Relaxed structures: NaScS2

Superlattices of NaScS2 and LiScS2 were built with (0001) interfaces. Each has n planes of Na and then n of Li, and n was varied. Indices refer to the conventional cell of the ordered crystal (P3m1). Each stands free: its atoms and lattice relaxed, so the two kinds of layer share one in-plane lattice. The two pure crystals are given unstrained, in the same structure.

NaScS2 (P3m1), relaxed in PBEsol (VASP):
{"group": "P3m1", "cell": {"a": 3.712, "c": 13.292}, "sites": [["Na", "1a", 0, 0, 0.9998], ["Na", "1b", "1/3", "2/3", 0.4965], ["S", "1a", 0, 0, 0.356], ["S", "1b", "1/3", "2/3", 0.1416], ["S", "1b", "1/3", "2/3", 0.8511], ["S", "1c", "2/3", "1/3", 0.6357], ["Sc", "1a", 0, 0, 0.7428], ["Sc", "1c", "2/3", "1/3", 0.2491]]}

NaScS2 (P3m1), relaxed in vdW-DF2 (VASP):
{"group": "P3m1", "cell": {"a": 3.819, "c": 13.502}, "sites": [["Na", "1a", 0, 0, 0], ["Na", "1b", "1/3", "2/3", 0.4966], ["S", "1a", 0, 0, 0.3569], ["S", "1b", "1/3", "2/3", 0.1414], ["S", "1b", "1/3", "2/3", 0.8512], ["S", "1c", "2/3", "1/3", 0.6347], ["Sc", "1a", 0, 0, 0.7424], ["Sc", "1c", "2/3", "1/3", 0.2495]]}

NaLiSc2S4 (P3m1), 1 + 1 superlattice, unstable to distortion according to a learned potential, relaxed in PBEsol (VASP):
{"group": "P3m1", "cell": {"a": 3.673, "c": 12.889}, "sites": [["Li", "1a", 0, 0, 0.0017], ["Na", "1b", "1/3", "2/3", 0.4968], ["S", "1a", 0, 0, 0.3505], ["S", "1b", "1/3", "2/3", 0.1268], ["S", "1b", "1/3", "2/3", 0.8651], ["S", "1c", "2/3", "1/3", 0.6403], ["Sc", "1a", 0, 0, 0.7521], ["Sc", "1c", "2/3", "1/3", 0.2393]]}

NaLiSc2S4 (P3m1), 1 + 1 superlattice, unstable to distortion according to a learned potential, relaxed in vdW-DF2 (VASP):
{"group": "P3m1", "cell": {"a": 3.784, "c": 13.159}, "sites": [["Li", "1a", 0, 0, 0.0024], ["Na", "1b", "1/3", "2/3", 0.497], ["S", "1a", 0, 0, 0.3522], ["S", "1b", "1/3", "2/3", 0.1289], ["S", "1b", "1/3", "2/3", 0.8625], ["S", "1c", "2/3", "1/3", 0.6383], ["Sc", "1a", 0, 0, 0.75], ["Sc", "1c", "2/3", "1/3", 0.2414]]}

NaLiSc2S4 (P3m1), 2 + 2 superlattice, unstable to distortion according to a learned potential, relaxed in r2SCAN (VASP):
{"group": "P3m1", "cell": {"a": 3.715, "c": 25.78}, "sites": [["Li", "1a", 0, 0, 0.5062], ["Li", "1b", "1/3", "2/3", 0.7443], ["Na", "1a", 0, 0, 0.9948], ["Na", "1b", "1/3", "2/3", 0.2525], ["S", "1a", 0, 0, 0.18], ["S", "1a", 0, 0, 0.6827], ["S", "1b", "1/3", "2/3", 0.0678], ["S", "1b", "1/3", "2/3", 0.4367], ["S", "1b", "1/3", "2/3", 0.57], ["S", "1b", "1/3", "2/3", 0.9177], ["S", "1c", "2/3", "1/3", 0.3238], ["S", "1c", "2/3", "1/3", 0.8046], ["Sc", "1a", 0, 0, 0.3799], ["Sc", "1a", 0, 0, 0.861], ["Sc", "1c", "2/3", "1/3", 0.1241], ["Sc", "1c", "2/3", "1/3", 0.6265]]}

NaLiSc2S4 (P3m1), 2 + 2 superlattice, unstable to distortion according to a learned potential, relaxed in PBEsol (VASP):
{"group": "P3m1", "cell": {"a": 3.675, "c": 25.615}, "sites": [["Li", "1a", 0, 0, 0.507], ["Li", "1b", "1/3", "2/3", 0.7438], ["Na", "1a", 0, 0, 0.9936], ["Na", "1b", "1/3", "2/3", 0.253], ["S", "1a", 0, 0, 0.1796], ["S", "1a", 0, 0, 0.6829], ["S", "1b", "1/3", "2/3", 0.0673], ["S", "1b", "1/3", "2/3", 0.4385], ["S", "1b", "1/3", "2/3", 0.5702], ["S", "1b", "1/3", "2/3", 0.9163], ["S", "1c", "2/3", "1/3", 0.3254], ["S", "1c", "2/3", "1/3", 0.8032], ["Sc", "1a", 0, 0, 0.3816], ["Sc", "1a", 0, 0, 0.8597], ["Sc", "1c", "2/3", "1/3", 0.1236], ["Sc", "1c", "2/3", "1/3", 0.6267]]}

NaLiSc2S4 (P3m1), 3 + 3 superlattice, unstable to distortion according to a learned potential, relaxed in r2SCAN (VASP):
{"group": "P3m1", "cell": {"a": 3.715, "c": 38.74}, "sites": [["Li", "1a", 0, 0, 0.3408], ["Li", "1a", 0, 0, 0.6606], ["Li", "1b", "1/3", "2/3", 0.499], ["Na", "1a", 0, 0, 0], ["Na", "1b", "1/3", "2/3", 0.1717], ["Na", "1b", "1/3", "2/3", 0.8263], ["S", "1a", 0, 0, 0.1232], ["S", "1a", 0, 0, 0.4581], ["S", "1a", 0, 0, 0.7778], ["S", "1b", "1/3", "2/3", 0.0485], ["S", "1b", "1/3", "2/3", 0.2944], ["S", "1b", "1/3", "2/3", 0.3831], ["S", "1b", "1/3", "2/3", 0.6142], ["S", "1b", "1/3", "2/3", 0.703], ["S", "1b", "1/3", "2/3", 0.9487], ["S", "1c", "2/3", "1/3", 0.2192], ["S", "1c", "2/3", "1/3", 0.5389], ["S", "1c", "2/3", "1/3", 0.8736], ["Sc", "1a", 0, 0, 0.2566], ["Sc", "1a", 0, 0, 0.5764], ["Sc", "1a", 0, 0, 0.9111], ["Sc", "1c", "2/3", "1/3", 0.086], ["Sc", "1c", "2/3", "1/3", 0.4207], ["Sc", "1c", "2/3", "1/3", 0.7406]]}

NaLiSc2S4 (P3m1), 3 + 3 superlattice, unstable to distortion according to a learned potential, relaxed in PBEsol (VASP):
{"group": "P3m1", "cell": {"a": 3.675, "c": 38.499}, "sites": [["Li", "1a", 0, 0, 0.3415], ["Li", "1a", 0, 0, 0.6596], ["Li", "1b", "1/3", "2/3", 0.499], ["Na", "1a", 0, 0, 0.9999], ["Na", "1b", "1/3", "2/3", 0.1725], ["Na", "1b", "1/3", "2/3", 0.8253], ["S", "1a", 0, 0, 0.1236], ["S", "1a", 0, 0, 0.4585], ["S", "1a", 0, 0, 0.7764], ["S", "1b", "1/3", "2/3", 0.0489], ["S", "1b", "1/3", "2/3", 0.2959], ["S", "1b", "1/3", "2/3", 0.3835], ["S", "1b", "1/3", "2/3", 0.6139], ["S", "1b", "1/3", "2/3", 0.7015], ["S", "1b", "1/3", "2/3", 0.9485], ["S", "1c", "2/3", "1/3", 0.2206], ["S", "1c", "2/3", "1/3", 0.5385], ["S", "1c", "2/3", "1/3", 0.8734], ["Sc", "1a", 0, 0, 0.258], ["Sc", "1a", 0, 0, 0.5761], ["Sc", "1a", 0, 0, 0.9108], ["Sc", "1c", "2/3", "1/3", 0.0864], ["Sc", "1c", "2/3", "1/3", 0.4211], ["Sc", "1c", "2/3", "1/3", 0.7392]]}

LiScS2 (P3m1), unstable to distortion according to a learned potential, relaxed in r2SCAN (VASP):
{"group": "P3m1", "cell": {"a": 3.68, "c": 12.445}, "sites": [["Li", "1a", 0, 0, 0.0037], ["Li", "1b", "1/3", "2/3", 0.4979], ["S", "1a", 0, 0, 0.3684], ["S", "1b", "1/3", "2/3", 0.1331], ["S", "1b", "1/3", "2/3", 0.8574], ["S", "1c", "2/3", "1/3", 0.6209], ["Sc", "1a", 0, 0, 0.7394], ["Sc", "1c", "2/3", "1/3", 0.2517]]}

LiScS2 (P3m1), unstable to distortion according to a learned potential, relaxed in PBEsol (VASP):
{"group": "P3m1", "cell": {"a": 3.637, "c": 12.304}, "sites": [["Li", "1a", 0, 0, 0.0019], ["Li", "1b", "1/3", "2/3", 0.4974], ["S", "1a", 0, 0, 0.3697], ["S", "1b", "1/3", "2/3", 0.1326], ["S", "1b", "1/3", "2/3", 0.8589], ["S", "1c", "2/3", "1/3", 0.6207], ["Sc", "1a", 0, 0, 0.7396], ["Sc", "1c", "2/3", "1/3", 0.2517]]}

LiScS2 (P3m1), unstable to distortion according to a learned potential, relaxed in vdW-DF2 (VASP):
{"group": "P3m1", "cell": {"a": 3.749, "c": 12.672}, "sites": [["Li", "1a", 0, 0, 0.0035], ["Li", "1b", "1/3", "2/3", 0.4988], ["S", "1a", 0, 0, 0.3673], ["S", "1b", "1/3", "2/3", 0.1331], ["S", "1b", "1/3", "2/3", 0.8569], ["S", "1c", "2/3", "1/3", 0.6218], ["Sc", "1a", 0, 0, 0.7398], ["Sc", "1c", "2/3", "1/3", 0.2513]]}
